Relaxed structures: SrCu2Ga

In SrCu2Ga, every Cu atom was replaced by Zn, Ag or Au. Each began in the structure of SrCu2Ga, and the atoms and the lattice relaxed within its symmetry.

SrCu2Ga (C2/m), relaxed in PBEsol (our DFT code):
{"group": "C2/m", "cell": {"a": 7.308, "b": 4.219, "c": 5.785, "beta": 114.74}, "sites": [["Cu", "4i", 0.1887, 0, 0.5663], ["Ga", "2d", 0, 0.5, 0.5], ["Sr", "2a", 0, 0, 0]]}

SrCu2Ga (C2/m), relaxed in LDA (GPAW):
{"group": "C2/m", "cell": {"a": 7.235, "b": 4.177, "c": 5.705, "beta": 114.92}, "sites": [["Cu", "4i", 0.1893, 0, 0.5679], ["Ga", "2d", 0, 0.5, 0.5], ["Sr", "2a", 0, 0, 0]]}

SrCu2Ga (C2/m), relaxed in mBEEF (VASP):
{"group": "C2/m", "cell": {"a": 7.374, "b": 4.247, "c": 5.879, "beta": 114.08}, "sites": [["Cu", "4i", 0.1871, 0, 0.5618], ["Ga", "2d", 0, 0.5, 0.5], ["Sr", "2a", 0, 0, 0]]}

SrCu2Ga (C2/m), relaxed in r2SCAN (our DFT code):
{"group": "C2/m", "cell": {"a": 7.352, "b": 4.244, "c": 5.847, "beta": 114.63}, "sites": [["Cu", "4i", 0.188, 0, 0.5641], ["Ga", "2d", 0, 0.5, 0.5], ["Sr", "2a", 0, 0, 0]]}

SrCu2Ga (C2/m), relaxed in HISS (our DFT code):
{"group": "C2/m", "cell": {"a": 7.435, "b": 4.297, "c": 5.886, "beta": 114.84}, "sites": [["Cu", "4i", 0.1879, 0, 0.5637], ["Ga", "2d", 0, 0.5, 0.5], ["Sr", "2a", 0, 0, 0]]}

SrCu2Ga (C2/m), relaxed in HSE06 (our DFT code):
{"group": "C2/m", "cell": {"a": 7.448, "b": 4.305, "c": 5.891, "beta": 114.84}, "sites": [["Cu", "4i", 0.1885, 0, 0.5656], ["Ga", "2d", 0, 0.5, 0.5], ["Sr", "2a", 0, 0, 0]]}

SrCu2Ga (C2/m), relaxed in vdW-DF2 (SIESTA):
{"group": "C2/m", "cell": {"a": 7.678, "b": 4.434, "c": 5.932, "beta": 115.37}, "sites": [["Cu", "4i", 0.1958, 0, 0.5875], ["Ga", "2d", 0, 0.5, 0.5], ["Sr", "2a", 0, 0, 0]]}

SrZn2Ga (started in R-3m), relaxed in r2SCAN (our DFT code):
{"group": "C2/m", "cell": {"a": 7.507, "b": 4.329, "c": 6.117, "beta": 114.09}, "sites": [["Ga", "2d", 0, 0.5, 0.5], ["Sr", "2a", 0, 0, 0], ["Zn", "4i", 0.2031, 0, 0.6093]]}

SrAg2Ga (R-3m), relaxed in PBEsol (our DFT code):
{"group": "R-3m", "cell": {"a": 4.538, "c": 15.941}, "sites": [["Ag", "6c", 0, 0, 0.1996], ["Ga", "3b", 0, 0, 0.5], ["Sr", "3a", 0, 0, 0]]}

SrAg2Ga (started in R-3m), relaxed in HISS (our DFT code):
{"group": "C2/m", "cell": {"a": 7.99, "b": 4.616, "c": 6.052, "beta": 116.09}, "sites": [["Ag", "4i", 0.198, 0, 0.5941], ["Ga", "2d", 0, 0.5, 0.5], ["Sr", "2a", 0, 0, 0]]}

SrAg2Ga (started in R-3m), relaxed in HSE06 (our DFT code):
{"group": "C2/m", "cell": {"a": 7.996, "b": 4.619, "c": 6.047, "beta": 116.13}, "sites": [["Ag", "4i", 0.1988, 0, 0.5963], ["Ga", "2d", 0, 0.5, 0.5], ["Sr", "2a", 0, 0, 0]]}

SrAu2Ga (R-3m), relaxed in PBEsol (our DFT code):
{"group": "R-3m", "cell": {"a": 4.495, "c": 15.874}, "sites": [["Au", "6c", 0, 0, 0.2043], ["Ga", "3b", 0, 0, 0.5], ["Sr", "3a", 0, 0, 0]]}

SrAu2Ga (R-3m), relaxed in mBEEF (VASP):
{"group": "R-3m", "cell": {"a": 4.492, "c": 16.27}, "sites": [["Au", "6c", 0, 0, 0.2015], ["Ga", "3b", 0, 0, 0.5], ["Sr", "3a", 0, 0, 0]]}

SrAu2Ga (started in R-3m), relaxed in HISS (our DFT code):
{"group": "C2/m", "cell": {"a": 7.883, "b": 4.551, "c": 5.977, "beta": 116.06}, "sites": [["Au", "4i", 0.2009, 0, 0.6029], ["Ga", "2d", 0, 0.5, 0.5], ["Sr", "2a", 0, 0, 0]]}

SrAu2Ga (started in R-3m), relaxed in HSE06 (our DFT code):
{"group": "C2/m", "cell": {"a": 7.898, "b": 4.559, "c": 5.972, "beta": 116.14}, "sites": [["Au", "4i", 0.2023, 0, 0.6069], ["Ga", "2d", 0, 0.5, 0.5], ["Sr", "2a", 0, 0, 0]]}

SrAu2Ga (R-3m), relaxed in vdW-DF2 (SIESTA) (doubtful: it relaxed to a cell whose proportions differ from the given one's by over 8%):
{"group": "R-3m", "cell": {"a": 4.936, "c": 15.533}, "sites": [["Au", "6c", 0, 0, 0.2215], ["Ga", "3b", 0, 0, 0.5], ["Sr", "3a", 0, 0, 0]]}

SrAu2Ga (C2/m), held on the lattice of SrCu2Ga, relaxed in PBEsol (our DFT code):
{"group": "C2/m", "cell": {"a": 7.308, "b": 4.219, "c": 5.789, "beta": 114.81}, "sites": [["Au", "4i", 0.2138, 0, 0.6417], ["Ga", "2d", 0, 0.5, 0.5], ["Sr", "2a", 0, 0, 0]]}

SrAu2Ga (C2/m), held on the lattice of SrCu2Ga, relaxed in r2SCAN (our DFT code):
{"group": "C2/m", "cell": {"a": 7.352, "b": 4.244, "c": 5.849, "beta": 114.65}, "sites": [["Au", "4i", 0.2134, 0, 0.6405], ["Ga", "2d", 0, 0.5, 0.5], ["Sr", "2a", 0, 0, 0]]}

SrAu2Ga (C2/m), held on the lattice of SrCu2Ga, relaxed in HISS (our DFT code):
{"group": "C2/m", "cell": {"a": 7.435, "b": 4.298, "c": 5.885, "beta": 114.85}, "sites": [["Au", "4i", 0.2084, 0, 0.6253], ["Ga", "2d", 0, 0.5, 0.5], ["Sr", "2a", 0, 0, 0]]}

SrAu2Ga (C2/m), held on the lattice of SrCu2Ga, relaxed in HSE06 (our DFT code):
{"group": "C2/m", "cell": {"a": 7.448, "b": 4.305, "c": 5.891, "beta": 114.86}, "sites": [["Au", "4i", 0.2099, 0, 0.6299], ["Ga", "2d", 0, 0.5, 0.5], ["Sr", "2a", 0, 0, 0]]}
